Computed properties of Au4Ga3Sb (I4/mmm)

Au4Ga3Sb was built from Au4Sn3Sb (I4/mmm) by replacing Sn by Ga.

VASP relaxed the cell in r2SCAN, with PBE PAW potentials (Ga_d, Sb, Au), a 450 eV cutoff, Gaussian smearing of 0.1 eV. A copy was also relaxed with PBEsol (VASP) and the machine-learned potential PET-OMat-S.

Computing times, on virtual CPUs of a shared AMD EPYC server
Method | k-points | One run
r2SCAN (VASP) | 10×10×10 | 3.7 min on 8 CPUs
PBEsol (VASP) | 10×10×10 | 3.1 min on 4 CPUs
PET-OMat-S | n/a | under 1 s on 1 CPU
One run is the wall time to compute the 8-atom cell from scratch, at fixed geometry with those k-points, plus any analysis of its bands, orbitals and charges, which differs between methods.

A machine-learned potential finds that this structure, once disturbed, distorts and gains at least 44 meV per atom. The density of states is a broadened average over interpolated bands, and can be 20% or more from the value at the Fermi level itself.

The crystal is tetragonal (I4/mmm). Its primitive cell in POSCAR format:
Au4Ga3Sb
1.0
-2.7341 2.7341 5.4269
2.7341 -2.7341 5.4269
2.7341 2.7341 -5.4269
Ga Sb Au
3 1 4
Direct
0 0 0
0.75 0.25 0.5
0.25 0.75 0.5
0.5 0.5 0
0.5 0 0.5
0 0.5 0.5
0.2364 0.2364 0
0.7636 0.7636 0

Method | Formation energy (eV/atom) | Volume per atom (Å³) | Density of states at E_F (states/eV per atom)
r2SCAN | −0.088 | 20.28 | 0.39
PBEsol | −0.091 | 19.81 | 0.40
PET-OMat-S | −0.112 | 21.13 | n/a

It has no band gap in r2SCAN.

At 0 K, PET-OMat-S finds it unstable, with imaginary vibration at the zone centre (down to 41i cm⁻¹).